Relaxed structures: FeSi

Biaxial strain was applied to FeSi in the (110) plane. Positive strain is tensile. The atoms and the rest of the lattice relaxed, so that the only stress is the imposed one.

FeSi (P213), relaxed in N12 (VASP):
{"group": "P2_13", "cell": {"a": 4.431}, "sites": [["Fe", "4a", 0.1168, 0.1168, 0.1168], ["Si", "4a", 0.089, 0.589, 0.911]]}

FeSi (P213), relaxed in LDA (GPAW):
{"group": "P2_13", "cell": {"a": 4.377}, "sites": [["Fe", "4a", 0.1129, 0.1129, 0.1129], ["Si", "4a", 0.0909, 0.5909, 0.9091]]}

FeSi (P213), -1.5% biaxial strain in the (110) plane, relaxed in HSE06 (VASP):
{"group": "P2_1", "cell": {"a": 4.367, "b": 4.317, "c": 4.368, "beta": 91.32}, "sites": [["Fe", "2a", 0.114, 0.8866, 0.6367], ["Fe", "2a", 0.3866, 0.1121, 0.1375], ["Si", "2a", 0.0913, 0.4086, 0.8414], ["Si", "2a", 0.4082, 0.5927, 0.3407]]}

FeSi (P213), -1.5% biaxial strain in the (110) plane, relaxed in PBEsol (VASP):
{"group": "P2_1", "cell": {"a": 4.393, "b": 4.34, "c": 4.395, "beta": 91.4}, "sites": [["Fe", "2a", 0.113, 0.8879, 0.6381], ["Fe", "2a", 0.3883, 0.1107, 0.1383], ["Si", "2a", 0.0907, 0.4087, 0.8419], ["Si", "2a", 0.4084, 0.5926, 0.3407]]}

FeSi (P213), -1.5% biaxial strain in the (110) plane, relaxed in r2SCAN (VASP):
{"group": "P2_1", "cell": {"a": 4.39, "b": 4.338, "c": 4.391, "beta": 91.36}, "sites": [["Fe", "2a", 0.1132, 0.8876, 0.6377], ["Fe", "2a", 0.3878, 0.1111, 0.1383], ["Si", "2a", 0.0909, 0.4086, 0.8419], ["Si", "2a", 0.4082, 0.5927, 0.3407]]}

FeSi (P213), -1.5% biaxial strain in the (110) plane, relaxed in N12 (VASP):
{"group": "P2_1", "cell": {"a": 4.42, "b": 4.365, "c": 4.422, "beta": 91.45}, "sites": [["Fe", "2a", 0.117, 0.884, 0.634], ["Fe", "2a", 0.3839, 0.1145, 0.1349], ["Si", "2a", 0.0893, 0.4106, 0.8391], ["Si", "2a", 0.4106, 0.5909, 0.3384]]}

FeSi (P213), -3% biaxial strain in the (110) plane, relaxed in HSE06 (VASP):
{"group": "P2_1", "cell": {"a": 4.353, "b": 4.251, "c": 4.357, "beta": 92.7}, "sites": [["Fe", "2a", 0.1142, 0.8872, 0.6371], ["Fe", "2a", 0.3872, 0.1102, 0.1388], ["Si", "2a", 0.0911, 0.4086, 0.8418], ["Si", "2a", 0.4075, 0.5939, 0.3405]]}

FeSi (P213), -3% biaxial strain in the (110) plane, relaxed in PBEsol (VASP):
{"group": "P2_1", "cell": {"a": 4.383, "b": 4.274, "c": 4.387, "beta": 92.87}, "sites": [["Fe", "2a", 0.1132, 0.8887, 0.6386], ["Fe", "2a", 0.3896, 0.1086, 0.1391], ["Si", "2a", 0.09, 0.4088, 0.8431], ["Si", "2a", 0.4079, 0.5939, 0.3408]]}

FeSi (P213), -3% biaxial strain in the (110) plane, relaxed in r2SCAN (VASP):
{"group": "P2_1", "cell": {"a": 4.378, "b": 4.272, "c": 4.381, "beta": 92.77}, "sites": [["Fe", "2a", 0.1134, 0.8883, 0.6381], ["Fe", "2a", 0.3886, 0.1091, 0.1395], ["Si", "2a", 0.0905, 0.4086, 0.8428], ["Si", "2a", 0.4077, 0.594, 0.3405]]}

FeSi (P213), -3% biaxial strain in the (110) plane, relaxed in N12 (VASP):
{"group": "P2_1", "cell": {"a": 4.41, "b": 4.298, "c": 4.419, "beta": 92.97}, "sites": [["Fe", "2a", 0.1171, 0.8851, 0.6347], ["Fe", "2a", 0.3846, 0.1121, 0.1366], ["Si", "2a", 0.0894, 0.4104, 0.8396], ["Si", "2a", 0.4102, 0.5925, 0.3381]]}

FeSi (P213), -4.5% biaxial strain in the (110) plane, relaxed in HSE06 (VASP):
{"group": "P2_1", "cell": {"a": 4.34, "b": 4.186, "c": 4.35, "beta": 94.13}, "sites": [["Fe", "2a", 0.1145, 0.8879, 0.6373], ["Fe", "2a", 0.3876, 0.1083, 0.14], ["Si", "2a", 0.0909, 0.4089, 0.8424], ["Si", "2a", 0.4068, 0.5949, 0.3405]]}

FeSi (P213), -4.5% biaxial strain in the (110) plane, relaxed in PBEsol (VASP):
{"group": "P2_1", "cell": {"a": 4.375, "b": 4.208, "c": 4.387, "beta": 94.44}, "sites": [["Fe", "2a", 0.1134, 0.8897, 0.639], ["Fe", "2a", 0.3915, 0.1063, 0.1394], ["Si", "2a", 0.0888, 0.4093, 0.8451], ["Si", "2a", 0.4074, 0.5947, 0.3414]]}

FeSi (P213), -4.5% biaxial strain in the (110) plane, relaxed in r2SCAN (VASP):
{"group": "P2_1", "cell": {"a": 4.367, "b": 4.206, "c": 4.376, "beta": 94.25}, "sites": [["Fe", "2a", 0.1136, 0.8892, 0.6383], ["Fe", "2a", 0.3896, 0.107, 0.1405], ["Si", "2a", 0.0898, 0.4089, 0.8441], ["Si", "2a", 0.4071, 0.595, 0.3406]]}

FeSi (P213), -4.5% biaxial strain in the (110) plane, relaxed in N12 (VASP):
{"group": "P2_1", "cell": {"a": 4.402, "b": 4.232, "c": 4.423, "beta": 94.59}, "sites": [["Fe", "2a", 0.1172, 0.8864, 0.6351], ["Fe", "2a", 0.3858, 0.1094, 0.1383], ["Si", "2a", 0.0894, 0.4105, 0.8406], ["Si", "2a", 0.4098, 0.5937, 0.3383]]}

FeSi (P213), -4.5% biaxial strain in the (110) plane, relaxed in LDA (GPAW):
{"group": "P2_1", "cell": {"a": 4.349, "b": 4.18, "c": 4.361, "beta": 94.51}, "sites": [["Fe", "2a", 0.1134, 0.8896, 0.6392], ["Fe", "2a", 0.3919, 0.1064, 0.1391], ["Si", "2a", 0.0883, 0.4093, 0.8451], ["Si", "2a", 0.4077, 0.5947, 0.3415]]}

FeSi (P213), -4.5% biaxial strain in the (110) plane, other dimensions held, relaxed in HSE06 (VASP):
{"group": "P2_1", "cell": {"a": 4.285, "b": 4.186, "c": 4.285, "beta": 92.64}, "sites": [["Fe", "2a", 0.1385, 0.6115, 0.1127], ["Fe", "2a", 0.3601, 0.8911, 0.6114], ["Si", "2a", 0.1587, 0.4057, 0.593], ["Si", "2a", 0.343, 0.0917, 0.0915]]}

FeSi (P213), -4.5% biaxial strain in the (110) plane, other dimensions held, relaxed in PBEsol (VASP):
{"group": "P2_1", "cell": {"a": 4.308, "b": 4.208, "c": 4.308, "beta": 92.64}, "sites": [["Fe", "2a", 0.1402, 0.6097, 0.1112], ["Fe", "2a", 0.3596, 0.8928, 0.6087], ["Si", "2a", 0.1582, 0.4059, 0.5929], ["Si", "2a", 0.3444, 0.0916, 0.0906]]}

FeSi (P213), -4.5% biaxial strain in the (110) plane, other dimensions held, relaxed in r2SCAN (VASP):
{"group": "P2_1", "cell": {"a": 4.307, "b": 4.206, "c": 4.307, "beta": 92.64}, "sites": [["Fe", "2a", 0.1397, 0.6102, 0.1116], ["Fe", "2a", 0.3594, 0.8923, 0.6097], ["Si", "2a", 0.1585, 0.4057, 0.5931], ["Si", "2a", 0.3441, 0.0918, 0.091]]}

FeSi (P213), -4.5% biaxial strain in the (110) plane, other dimensions held, relaxed in N12 (VASP):
{"group": "P2_1", "cell": {"a": 4.333, "b": 4.232, "c": 4.333, "beta": 92.64}, "sites": [["Fe", "2a", 0.1371, 0.6129, 0.1145], ["Fe", "2a", 0.3617, 0.8896, 0.613], ["Si", "2a", 0.1606, 0.4073, 0.5905], ["Si", "2a", 0.3409, 0.0902, 0.0898]]}
